Relaxed structures: ZrSnS2Se2

In ZrSnS2Se2, every Zr atom was replaced by Ti, Mo or Hf. Each began in the structure of ZrSnS2Se2, and the atoms and the lattice relaxed within its symmetry.

ZrSnS2Se2 (P3m1), relaxed in rev-vdW-DF2 (VASP):
{"group": "P3m1", "cell": {"a": 3.727, "c": 12.109}, "sites": [["S", "1a", 0, 0, 0.998], ["S", "1b", "1/3", "2/3", 0.755], ["Se", "1a", 0, 0, 0.5067], ["Se", "1c", "2/3", "1/3", 0.2405], ["Sn", "1c", "2/3", "1/3", 0.8763], ["Zr", "1b", "1/3", "2/3", 0.3733]]}

TiSnS2Se2 (P3m1), relaxed in rev-vdW-DF2 (VASP):
{"group": "P3m1", "cell": {"a": 3.611, "c": 12.045}, "sites": [["S", "1a", 0, 0, 0.002], ["S", "1b", "1/3", "2/3", 0.7512], ["Se", "1a", 0, 0, 0.4991], ["Se", "1c", "2/3", "1/3", 0.2481], ["Sn", "1c", "2/3", "1/3", 0.8765], ["Ti", "1b", "1/3", "2/3", 0.3731]]}

MoSnS2Se2 (P3m1), unstable to distortion according to a learned potential, relaxed in rev-vdW-DF2 (VASP):
{"group": "P3m1", "cell": {"a": 3.527, "c": 12.141}, "sites": [["Mo", "1b", "1/3", "2/3", 0.3745], ["S", "1a", 0, 0, 0.0025], ["S", "1b", "1/3", "2/3", 0.7485], ["Se", "1a", 0, 0, 0.5058], ["Se", "1c", "2/3", "1/3", 0.2435], ["Sn", "1c", "2/3", "1/3", 0.8753]]}

HfSnS2Se2 (P3m1), relaxed in rev-vdW-DF2 (VASP):
{"group": "P3m1", "cell": {"a": 3.711, "c": 12.13}, "sites": [["Hf", "1b", "1/3", "2/3", 0.3736], ["S", "1a", 0, 0, 0.998], ["S", "1b", "1/3", "2/3", 0.7546], ["Se", "1a", 0, 0, 0.505], ["Se", "1c", "2/3", "1/3", 0.2428], ["Sn", "1c", "2/3", "1/3", 0.8761]]}

TiSnS2Se2 (P3m1), held on the lattice of ZrSnS2Se2, relaxed in rev-vdW-DF2 (VASP):
{"group": "P3m1", "cell": {"a": 3.729, "c": 12.104}, "sites": [["S", "1a", 0, 0, 0.9983], ["S", "1b", "1/3", "2/3", 0.7547], ["Se", "1a", 0, 0, 0.4948], ["Se", "1c", "2/3", "1/3", 0.2525], ["Sn", "1c", "2/3", "1/3", 0.8763], ["Ti", "1b", "1/3", "2/3", 0.3732]]}
